Relaxed structures: HfZrO4

Films of HfZrO4 with (010) faces were cut to different thicknesses. Each has the bulk's composition, and bare surfaces. Indices refer to the conventional cell of the ordered crystal (P21/c). On the tetragonal axes of the simpler crystal in which Zr and Hf aren't told apart, (010) is of the type {100}. The in-plane lattice was held at the bulk's, and all atoms relaxed.

The (010) surface of HfZrO4 (P21/c), 4.8 Å film, relaxed in PBEsol (VASP):
12
Lattice="5.8059 -0.0012 0 -2.2315 5.3613 0 0 0 17.3148" pbc="T T F"
O 4.482 0.864 6.512
O 0.485 3.568 6.525
Zr -0.928 2.551 7.457
Hf 0.847 5.248 7.502
O 2.895 1.904 8.247
O -1.077 4.626 8.26
O -0.008 1.905 9.068
O 1.826 4.626 9.055
Hf -2.056 5.249 9.813
Zr 1.975 2.551 9.858
O 1.579 0.864 10.803
O 3.388 3.567 10.79

The (010) surface of HfZrO4 (P21/c), 7.3 Å film, relaxed in PBEsol (VASP):
18
Lattice="5.8059 -0.0012 0 -2.2315 5.3613 0 0 0 19.734" pbc="T T F"
O 4.36 0.95 6.476
O 0.362 3.645 6.485
Zr -1.028 2.621 7.446
Hf 0.748 5.31 7.493
O 2.856 1.928 8.291
O -1.12 4.659 8.307
O 0.035 1.89 8.992
O 1.858 4.592 8.963
Hf 0 0 9.867
Zr 1.787 2.68 9.867
O 3.54 3.47 10.742
O 1.716 0.768 10.771
O 4.695 0.701 11.427
O 0.719 3.432 11.443
Hf 2.826 0.05 12.241
Zr 4.602 2.739 12.288
O 3.212 1.715 13.249
O -0.785 4.41 13.258

The (010) surface of HfZrO4 (P21/c), 9.7 Å film, relaxed in PBEsol (VASP):
24
Lattice="5.8059 -0.0012 0 -2.2315 5.3613 0 0 0 22.1532" pbc="T T F"
O 4.403 0.921 6.471
O 0.41 3.613 6.477
Zr -0.97 2.585 7.442
Hf 0.806 5.269 7.489
O 2.902 1.893 8.297
O -1.078 4.634 8.299
O 1.905 4.551 8.949
O 0.085 1.867 8.978
Hf -2.158 5.315 9.847
Zr 1.886 2.612 9.874
O 1.695 0.774 10.812
O 3.524 3.489 10.776
O 4.598 0.774 11.341
O 0.621 3.49 11.377
Zr -1.017 2.613 12.279
Hf 0.745 5.314 12.306
O 2.988 1.867 13.175
O -0.998 4.551 13.205
O -0.001 1.894 13.856
O 1.825 4.633 13.854
Zr 1.933 2.585 14.711
Hf -2.097 5.269 14.664
O 1.5 0.922 15.682
O 3.313 3.612 15.676
